MgNb2Ir2 (P4/mbm)

The starting structure is a calculated one from the Alexandria database (agm002995302).

Structure relaxed by r2SCAN in our DFT code. Also run on that structure: the hybrid HSE06 (our DFT code). Relaxed separately: PBEsol (our DFT code) and the machine-learned potential PET-OMat-S.

Computing times, on virtual CPUs of a shared AMD EPYC server
Method | k-points | One run
r2SCAN (our DFT code) | 4×4×10 | 48 s on 1 CPU
r2SCAN (VASP) | 4×4×10 | not given
PBEsol (our DFT code) | 4×4×10 | 34 s on 1 CPU
OFR2 (VASP) | 4×4×10 | not given
r2SCAN+SOC (our DFT code) | 4×4×10 | 87 s on 2 CPUs
HSE06 (our DFT code) | 4×4×10 | 2.5 min on 6 CPUs
HSEsol (our DFT code) | 4×4×10 | 2.6 min on 6 CPUs
PET-OMat-S | n/a | under 1 s on 1 CPU
PBEsol+DMFT (w2dynamics) | 12×4×4 | not given
One run is the wall time to compute the 10-atom cell from scratch, at fixed geometry with those k-points, plus any analysis of its bands, orbitals and charges, which differs between methods. DMFT's k-points and times are for primitive cells, which can have fewer atoms, and one run covers its bands and all the iterations of its loop.

HSE06 tends to make a metal's bands too wide and its moments too large, so a GGA is often nearer to measurement. The density of states is a broadened average over interpolated bands, and can be 20% or more from the value at the Fermi level itself.

data_MgNb2Ir2
_symmetry_space_group_name_H-M 'P4/mbm'
_symmetry_Int_Tables_number 127
_cell_length_a 7.647
_cell_length_b 7.647
_cell_length_c 2.958
_cell_angle_alpha 90
_cell_angle_beta 90
_cell_angle_gamma 90
loop_
_atom_site_label
_atom_site_fract_x
_atom_site_fract_y
_atom_site_fract_z
Mg1 0 0 0
Nb1 0.3361 0.1639 0.5
Ir1 0.131 0.369 0

Formation energy (eV/atom): r2SCAN gives −0.461, PBEsol gives −0.380, PET-OMat-S gives −0.391
Volume per atom (Å³): r2SCAN gives 17.30, PBEsol gives 17.02, PET-OMat-S gives 17.64
Bulk modulus (GPa): PBEsol gives 202, PET-OMat-S gives 184
Density of states at E_F (states/eV per atom): r2SCAN gives 0.62, HSE06 gives 0.49, PBEsol gives 0.66
Highest phonon at Γ (cm⁻¹): PBEsol gives 267, PET-OMat-S gives 245

It has no band gap in r2SCAN, and the states at the Fermi level are mainly Nb d and Ir d. It has none in HSE06 or HSEsol either. Dynamical mean-field theory (PBEsol+DMFT in w2dynamics; U = 3 eV and J = 0.48 eV on Nb d) describes the paramagnet at 600 K. Such results depend on U and J. The paramagnet is a Fermi liquid. It has a mass enhancement of 1.1 and no large unscreened d moment.

At 0 K, PBEsol finds no imaginary vibration at the zone centre.